Relaxed structures: Mn2Fe4CoNi5

In Mn2Fe4CoNi5, a fraction x of the Ni atoms was replaced by Pd. Every composition used one cell of 12 atoms with 5 of these sites, and the atoms and the lattice relaxed.

Mn2Fe4CoNi2Pd3 (Pmm2), spin-polarized, relaxed in r2SCAN (doubtful: it relaxed to a cell whose proportions differ from the given one's by over 8%):
{"group": "Pmm2", "cell": {"a": 2.787, "b": 3.328, "c": 16.851}, "sites": [["Co", "1d", 0.5, 0.5, 0.5749], ["Fe", "1a", 0, 0, 0.1808], ["Fe", "1a", 0, 0, 0.3217], ["Fe", "1a", 0, 0, 0.5002], ["Fe", "1a", 0, 0, 0.8412], ["Mn", "1a", 0, 0, 0.6597], ["Mn", "1a", 0, 0, 0.9998], ["Ni", "1d", 0.5, 0.5, 0.2508], ["Ni", "1d", 0.5, 0.5, 0.9169], ["Pd", "1d", 0.5, 0.5, 0.0904], ["Pd", "1d", 0.5, 0.5, 0.4109], ["Pd", "1d", 0.5, 0.5, 0.753]]}

Mn2Fe4CoNiPd4 (Pmm2), spin-polarized, relaxed in r2SCAN (doubtful: it relaxed to a cell whose proportions differ from the given one's by over 8%):
{"group": "Pmm2", "cell": {"a": 2.777, "b": 3.395, "c": 17.116}, "sites": [["Co", "1d", 0.5, 0.5, 0.5762], ["Fe", "1a", 0, 0, 0.1627], ["Fe", "1a", 0, 0, 0.3321], ["Fe", "1a", 0, 0, 0.5039], ["Fe", "1a", 0, 0, 0.8343], ["Mn", "1a", 0, 0, 0.0091], ["Mn", "1a", 0, 0, 0.6593], ["Ni", "1d", 0.5, 0.5, 0.0896], ["Pd", "1d", 0.5, 0.5, 0.2477], ["Pd", "1d", 0.5, 0.5, 0.4159], ["Pd", "1d", 0.5, 0.5, 0.7494], ["Pd", "1d", 0.5, 0.5, 0.9198]]}

Mn2Fe4CoPd5 (Pmm2), spin-polarized, not the ground state, relaxed in r2SCAN:
{"group": "Pmm2", "cell": {"a": 2.805, "b": 3.484, "c": 16.963}, "sites": [["Co", "1d", 0.5, 0.5, 0.5763], ["Fe", "1a", 0, 0, 0.1745], ["Fe", "1a", 0, 0, 0.3355], ["Fe", "1a", 0, 0, 0.5028], ["Fe", "1a", 0, 0, 0.8295], ["Mn", "1a", 0, 0, 0.0021], ["Mn", "1a", 0, 0, 0.6577], ["Pd", "1d", 0.5, 0.5, 0.0893], ["Pd", "1d", 0.5, 0.5, 0.2542], ["Pd", "1d", 0.5, 0.5, 0.418], ["Pd", "1d", 0.5, 0.5, 0.7463], ["Pd", "1d", 0.5, 0.5, 0.9137]]}
